Trigonal TiNbSi2 from first principles

This crystal was built from TiTaSi2 (R-3m; itself made from TaC by substitution) by replacing Ta by Nb.

The geometry is from PBEsol (VASP, 500 eV cutoff) under symmetry constraints. Values from the machine-learned potential PET-MAD-S 1.6 follow a separate relaxation.

Computing times, on virtual CPUs of a shared server
Method | k-points | One run
PBEsol (VASP) | 13×13×13 | 2 min on 1 CPU
LAK (VASP) | 13×13×13 | 3 min on 4 CPUs
PET-MAD-S 1.6 | n/a | under 1 s on 1 CPU
One run is the wall time to compute the 4-atom cell from scratch, at fixed geometry with those k-points, plus any analysis of its bands, orbitals and charges, which differs between methods.

The plasma energy is the unscreened one, from the bands' slopes on the Fermi surface, which was sampled on a fine grid of its own, and not on the k-mesh. It is not the plasmon's energy, which is shifted by transitions between bands. Among metals that have been measured, Drude fits to optical data mostly come within 10% of such values for simple and noble metals. They are up to about 40% lower for transition metals and their compounds, and lower still for strongly correlated ones. The mean over directions is a root mean square. The product ρλ of resistivity and mean free path follows from the Fermi surface alone, which was sampled on a fine grid of its own, and not on the k-mesh. It assumes one mean free path λ for all electrons, and gives neither ρ nor λ by itself. The smaller it is, the less resistivity a thin film's or wire's surfaces add. As a guide to real films it is rough: among metals that have been measured, fits to resistivity against thickness match it for some, and are larger for most, at times tenfold. The mean over directions is a harmonic one.

The crystal is trigonal (R-3m). Its primitive cell in POSCAR format:
TiNbSi2
1.0
-3.563 0 0
1.7815 -3.0857 0
1.7815 1.0286 5.9061
Si Ti Nb
2 1 1
Direct
0.4962 0.7481 0.2442
0.5038 0.2519 0.7558
0 0 0
0 0.5 0.5

Property | Method and value
Formation energy (eV/atom) | PBEsol gives −0.394, PET-MAD-S 1.6 gives −0.392
Volume per atom (Å³) | PBEsol gives 16.23, PET-MAD-S 1.6 gives 16.44
Drude plasma energy (mean over directions), in eV | PBEsol gives 3.71
Resistivity times mean free path, ρλ (mean over directions), in 10⁻¹⁶ Ω m² | PBEsol gives 13.9

It has no band gap in PBEsol, and the states at the Fermi level are mainly Nb d and Ti d.

At 0 K, PBEsol finds no imaginary vibration at the zone centre, though PET-MAD-S 1.6 finds it unstable, with imaginary vibration in a supercell of 32 atoms (down to 46i cm⁻¹).